Relaxed structures: PbS

In PbS, every Pb atom was replaced by Zn or Hg. Each began in the structure of PbS, and the atoms and the lattice relaxed within its symmetry.

PbS (Fm-3m), relaxed in r2SCAN-L (VASP):
{"group": "Fm-3m", "cell": {"a": 5.981}, "sites": [["Pb", "4a", 0, 0, 0], ["S", "4b", 0, 0, 0.5]]}

ZnS (Fm-3m), unstable to distortion according to a learned potential, relaxed in r2SCAN-L (VASP):
{"group": "Fm-3m", "cell": {"a": 5.077}, "sites": [["S", "4b", 0, 0, 0.5], ["Zn", "4a", 0, 0, 0]]}

ZnS (Fm-3m), unstable to distortion according to a learned potential, relaxed in LAK (VASP):
{"group": "Fm-3m", "cell": {"a": 5.121}, "sites": [["S", "4b", 0, 0, 0.5], ["Zn", "4a", 0, 0, 0]]}

ZnS (Fm-3m), unstable to distortion according to a learned potential, relaxed in HISS (our DFT code):
{"group": "Fm-3m", "cell": {"a": 5.059}, "sites": [["S", "4b", 0, 0, 0.5], ["Zn", "4a", 0, 0, 0]]}

HgS (Fm-3m), unstable to distortion according to a learned potential, relaxed in LDA (GPAW):
{"group": "Fm-3m", "cell": {"a": 5.413}, "sites": [["Hg", "4a", 0, 0, 0], ["S", "4b", 0, 0, 0.5]]}

HgS (Fm-3m), unstable to distortion according to a learned potential, relaxed in r2SCAN-L (VASP):
{"group": "Fm-3m", "cell": {"a": 5.566}, "sites": [["Hg", "4a", 0, 0, 0], ["S", "4b", 0, 0, 0.5]]}

HgS (Fm-3m), unstable to distortion according to a learned potential, relaxed in LAK (VASP):
{"group": "Fm-3m", "cell": {"a": 5.67}, "sites": [["Hg", "4a", 0, 0, 0], ["S", "4b", 0, 0, 0.5]]}

HgS (Fm-3m), unstable to distortion according to a learned potential, relaxed in HISS (our DFT code):
{"group": "Fm-3m", "cell": {"a": 5.487}, "sites": [["Hg", "4a", 0, 0, 0], ["S", "4b", 0, 0, 0.5]]}

HgS (Fm-3m), held on the lattice of PbS, relaxed in r2SCAN (our DFT code):
{"group": "Fm-3m", "cell": {"a": 5.974}, "sites": [["Hg", "4a", 0, 0, 0], ["S", "4b", 0, 0, 0.5]]}

HgS (Fm-3m), held on the lattice of PbS, relaxed in PBEsol (VASP):
{"group": "Fm-3m", "cell": {"a": 5.902}, "sites": [["Hg", "4a", 0, 0, 0], ["S", "4b", 0, 0, 0.5]]}

HgS (Fm-3m), held on the lattice of PbS, relaxed in LDA (GPAW):
{"group": "Fm-3m", "cell": {"a": 5.835}, "sites": [["Hg", "4a", 0, 0, 0], ["S", "4b", 0, 0, 0.5]]}

HgS (Fm-3m), held on the lattice of PbS, relaxed in r2SCAN-L (VASP):
{"group": "Fm-3m", "cell": {"a": 5.981}, "sites": [["Hg", "4a", 0, 0, 0], ["S", "4b", 0, 0, 0.5]]}

HgS (Fm-3m), held on the lattice of PbS, relaxed in LAK (VASP):
{"group": "Fm-3m", "cell": {"a": 6.101}, "sites": [["Hg", "4a", 0, 0, 0], ["S", "4b", 0, 0, 0.5]]}

HgS (Fm-3m), held on the lattice of PbS, relaxed in HISS (our DFT code):
{"group": "Fm-3m", "cell": {"a": 5.949}, "sites": [["Hg", "4a", 0, 0, 0], ["S", "4b", 0, 0, 0.5]]}

HgS (Fm-3m), held on the lattice of PbS, relaxed in HSE06 (our DFT code):
{"group": "Fm-3m", "cell": {"a": 5.969}, "sites": [["Hg", "4a", 0, 0, 0], ["S", "4b", 0, 0, 0.5]]}
